Relaxed structures: TiSiO4

In TiSiO4, one Si atom in 4 was replaced by Al, V or Ga. All runs used one cell of 24 atoms, in which the atoms and the lattice relaxed.

Al substituting for Si in TiSiO4 (F-43m), 1 in 4, spin-polarized, relaxed in r2SCAN (VASP):
{"group": "P-43m", "cell": {"a": 7.971}, "sites": [["Al", "1b", 0.5, 0.5, 0.5], ["O", "4e", 0.374, 0.374, 0.626], ["O", "12i", 0.1164, 0.1164, 0.6188], ["Si", "3d", 0, 0, 0.5], ["Ti", "4e", 0.2467, 0.2467, 0.7533]]}

V substituting for Si in TiSiO4 (F-43m), 1 in 4, spin-polarized, relaxed in r2SCAN (VASP):
{"group": "P-43m", "cell": {"a": 7.989}, "sites": [["O", "4e", 0.3731, 0.3731, 0.6269], ["O", "12i", 0.1159, 0.1159, 0.6196], ["Si", "3d", 0, 0, 0.5], ["Ti", "4e", 0.243, 0.243, 0.757], ["V", "1b", 0.5, 0.5, 0.5]]}

V substituting for Si in TiSiO4 (F-43m), 1 in 4, spin-polarized, relaxed in PBEsol (VASP):
{"group": "P-43m", "cell": {"a": 7.992}, "sites": [["O", "4e", 0.3738, 0.3738, 0.6262], ["O", "12i", 0.1166, 0.1166, 0.6198], ["Si", "3d", 0, 0, 0.5], ["Ti", "4e", 0.2436, 0.2436, 0.7564], ["V", "1b", 0.5, 0.5, 0.5]]}

Ga substituting for Si in TiSiO4 (F-43m), 1 in 4, spin-polarized, relaxed in r2SCAN (VASP):
{"group": "P-43m", "cell": {"a": 8.015}, "sites": [["Ga", "1b", 0.5, 0.5, 0.5], ["O", "4e", 0.3695, 0.3695, 0.6305], ["O", "12i", 0.1151, 0.1151, 0.6197], ["Si", "3d", 0, 0, 0.5], ["Ti", "4e", 0.2439, 0.2439, 0.7561]]}

Ga substituting for Si in TiSiO4 (F-43m), 1 in 4, spin-polarized, relaxed in PBEsol (VASP):
{"group": "P-43m", "cell": {"a": 8.019}, "sites": [["Ga", "1b", 0.5, 0.5, 0.5], ["O", "4e", 0.3696, 0.3696, 0.6304], ["O", "12i", 0.1157, 0.1157, 0.6201], ["Si", "3d", 0, 0, 0.5], ["Ti", "4e", 0.2443, 0.2443, 0.7557]]}
